Relaxed structures: Pd7In

Hydrostatic pressure was applied to Pd7In. The atoms and the lattice relaxed at each pressure.

Pd7In (I4/mmm), relaxed in OFR2 (VASP):
{"group": "I4/mmm", "cell": {"a": 3.922, "c": 15.74}, "sites": [["In", "2b", 0, 0, 0.5], ["Pd", "2a", 0, 0, 0], ["Pd", "4e", 0, 0, 0.2493], ["Pd", "8g", 0, 0.5, 0.1267]]}

Pd7In (I4/mmm), at 2.5 GPa, relaxed in r2SCAN (VASP):
{"group": "I4/mmm", "cell": {"a": 3.933, "c": 15.798}, "sites": [["In", "2b", 0, 0, 0.5], ["Pd", "2a", 0, 0, 0], ["Pd", "4e", 0, 0, 0.2495], ["Pd", "8g", 0, 0.5, 0.1264]]}

Pd7In (I4/mmm), at 2.5 GPa, relaxed in PBEsol (VASP):
{"group": "I4/mmm", "cell": {"a": 3.9, "c": 15.637}, "sites": [["In", "2b", 0, 0, 0.5], ["Pd", "2a", 0, 0, 0], ["Pd", "4e", 0, 0, 0.2494], ["Pd", "8g", 0, 0.5, 0.1269]]}

Pd7In (I4/mmm), at 2.5 GPa, relaxed in OFR2 (VASP):
{"group": "I4/mmm", "cell": {"a": 3.905, "c": 15.671}, "sites": [["In", "2b", 0, 0, 0.5], ["Pd", "2a", 0, 0, 0], ["Pd", "4e", 0, 0, 0.2494], ["Pd", "8g", 0, 0.5, 0.1267]]}

Pd7In (I4/mmm), at 5 GPa, relaxed in r2SCAN (VASP):
{"group": "I4/mmm", "cell": {"a": 3.917, "c": 15.731}, "sites": [["In", "2b", 0, 0, 0.5], ["Pd", "2a", 0, 0, 0], ["Pd", "4e", 0, 0, 0.2495], ["Pd", "8g", 0, 0.5, 0.1264]]}

Pd7In (I4/mmm), at 5 GPa, relaxed in PBEsol (VASP):
{"group": "I4/mmm", "cell": {"a": 3.884, "c": 15.575}, "sites": [["In", "2b", 0, 0, 0.5], ["Pd", "2a", 0, 0, 0], ["Pd", "4e", 0, 0, 0.2494], ["Pd", "8g", 0, 0.5, 0.1268]]}

Pd7In (I4/mmm), at 5 GPa, relaxed in OFR2 (VASP):
{"group": "I4/mmm", "cell": {"a": 3.889, "c": 15.607}, "sites": [["In", "2b", 0, 0, 0.5], ["Pd", "2a", 0, 0, 0], ["Pd", "4e", 0, 0, 0.2494], ["Pd", "8g", 0, 0.5, 0.1267]]}

Pd7In (I4/mmm), at 7.5 GPa, relaxed in r2SCAN (VASP):
{"group": "I4/mmm", "cell": {"a": 3.901, "c": 15.668}, "sites": [["In", "2b", 0, 0, 0.5], ["Pd", "2a", 0, 0, 0], ["Pd", "4e", 0, 0, 0.2495], ["Pd", "8g", 0, 0.5, 0.1264]]}

Pd7In (I4/mmm), at 7.5 GPa, relaxed in PBEsol (VASP):
{"group": "I4/mmm", "cell": {"a": 3.87, "c": 15.516}, "sites": [["In", "2b", 0, 0, 0.5], ["Pd", "2a", 0, 0, 0], ["Pd", "4e", 0, 0, 0.2494], ["Pd", "8g", 0, 0.5, 0.1268]]}

Pd7In (I4/mmm), at 7.5 GPa, relaxed in OFR2 (VASP):
{"group": "I4/mmm", "cell": {"a": 3.874, "c": 15.547}, "sites": [["In", "2b", 0, 0, 0.5], ["Pd", "2a", 0, 0, 0], ["Pd", "4e", 0, 0, 0.2494], ["Pd", "8g", 0, 0.5, 0.1267]]}
